Relaxed structures: InGa3O6

Biaxial strain was applied to InGa3O6 in the (001) plane. Positive strain is tensile. Indices refer to the conventional cell of the ordered crystal (Cm). The atoms and the rest of the lattice relaxed, so that the only stress is the imposed one.

InGa3O6 (Cm), +3% biaxial strain in the (001) plane, relaxed in PBE (VASP):
{"group": "Cm", "cell": {"a": 13.19, "b": 3.273, "c": 5.924, "beta": 103.45}, "sites": [["Ga", "2a", 0.0831, 0, 0.7868], ["Ga", "2a", 0.3484, 0, 0.6925], ["Ga", "2a", 0.4088, 0.5, 0.207], ["In", "2a", 0.1556, 0.5, 0.32], ["O", "2a", 0.0057, 0.5, 0.738], ["O", "2a", 0.1583, 0, 0.0909], ["O", "2a", 0.1776, 0, 0.5847], ["O", "2a", 0.3314, 0.5, 0.4427], ["O", "2a", 0.3474, 0.5, 0.8875], ["O", "2a", 0.4837, 0, 0.2498]]}

InGa3O6 (Cm), +4.5% biaxial strain in the (001) plane, relaxed in PBE (VASP):
{"group": "Cm", "cell": {"a": 13.382, "b": 3.32, "c": 5.892, "beta": 103.85}, "sites": [["Ga", "2a", 0.0898, 0, 0.7915], ["Ga", "2a", 0.1492, 0.5, 0.3079], ["Ga", "2a", 0.4178, 0.5, 0.2147], ["In", "2a", 0.3451, 0, 0.6784], ["O", "2a", 0.0169, 0.5, 0.7498], ["O", "2a", 0.1504, 0, 0.1143], ["O", "2a", 0.169, 0, 0.5599], ["O", "2a", 0.3233, 0.5, 0.4148], ["O", "2a", 0.3448, 0.5, 0.9068], ["O", "2a", 0.4938, 0, 0.262]]}

InGa3O6 (Cm), +4.5% biaxial strain in the (001) plane, other dimensions held, relaxed in PBE (VASP):
{"group": "Cm", "cell": {"a": 13.382, "b": 3.32, "c": 6.024, "beta": 103.44}, "sites": [["Ga", "2a", 0.0912, 0, 0.7951], ["Ga", "2a", 0.1481, 0.5, 0.3087], ["Ga", "2a", 0.4161, 0.5, 0.2106], ["In", "2a", 0.3456, 0, 0.6765], ["O", "2a", 0.0184, 0.5, 0.7509], ["O", "2a", 0.1489, 0, 0.1155], ["O", "2a", 0.1691, 0, 0.5604], ["O", "2a", 0.3236, 0.5, 0.4148], ["O", "2a", 0.3467, 0.5, 0.9052], ["O", "2a", 0.4924, 0, 0.2623]]}
